Computed properties of CsRb4Br5 (Immm)

The starting structure is a calculated one from the Alexandria database (agm006086866).

Method
Structure relaxed by HSE06 in our DFT code. Also run on that structure: r2SCAN+D4+SOC (our DFT code). Relaxed separately: r2SCAN (our DFT code) and the machine-learned potential PET-MAD-S 1.6.

Computing times, on virtual CPUs of a shared AMD EPYC server
Method | k-points | One run
HSE06 (our DFT code) | 5×5×5 | 70 s on 8 CPUs
HSE06 (VASP) | 3×3×3 | not given
r2SCAN (our DFT code) | 5×5×5 | 1.8 min on 1 CPU
SCAN+rVV10 (VASP) | 5×5×5 | not given
r2SCAN+D4+SOC (our DFT code) | 5×5×5 | 1.9 min on 2 CPUs
HSE12s (VASP) | 3×3×3 | not given
PET-MAD-S 1.6 | n/a | under 1 s on 1 CPU
One run is the wall time to compute the 10-atom cell from scratch, at fixed geometry with those k-points, plus any analysis of its bands, orbitals and charges, which differs between methods. Semilocal runs correct the energies, forces and stresses of HSE06 (VASP) for a coarse k-mesh, and a single run's time leaves them out.

The formation energy's elemental references include the Br2 molecule.

Structure
The crystal is orthorhombic (Immm). Its primitive cell in POSCAR format:
CsRb4Br5
1.0
-4.9797 0 0
0 -7.0691 0
-2.4899 -3.5346 12.4765
Br Rb Cs
5 4 1
Direct
0 0.5 0
0.3942 0.8942 0.2117
0.6058 0.1058 0.7883
0.1991 0.6991 0.6019
0.8009 0.3009 0.3981
0.7975 0.7975 0.4051
0.2025 0.2025 0.5949
0.6013 0.6013 0.7975
0.3987 0.3987 0.2025
0 0 0

Cs has 6 Br at 3.53 to 3.63 Å; Rb has 6 Br at 3.47 to 3.55 Å.

Properties
Property | Method and value
Band gap (eV) | HSE06 gives 5.37, r2SCAN gives 4.86, r2SCAN+D4+SOC gives 4.66
Formation energy (eV/atom) | HSE06 gives −1.937, r2SCAN gives −2.086, PET-MAD-S 1.6 gives −2.103
Volume per atom (Å³) | HSE06 gives 43.92, r2SCAN gives 43.06, PET-MAD-S 1.6 gives 43.22
Bulk modulus (GPa) | PET-MAD-S 1.6 gives 12
Harmonic-mean electron mass (m_e) | r2SCAN gives 0.387, r2SCAN+D4+SOC gives 0.391
Harmonic-mean hole mass (m_e) | r2SCAN+D4+SOC gives 1.53
Shear modulus (GPa) | PET-MAD-S 1.6 gives 7

In HSE06 the gap is direct; the valence edge is mainly Br p; the conduction edge is mainly Br s and Rb s.

Stability
At 0 K, PBEsol in our DFT code finds no imaginary vibration at the zone centre.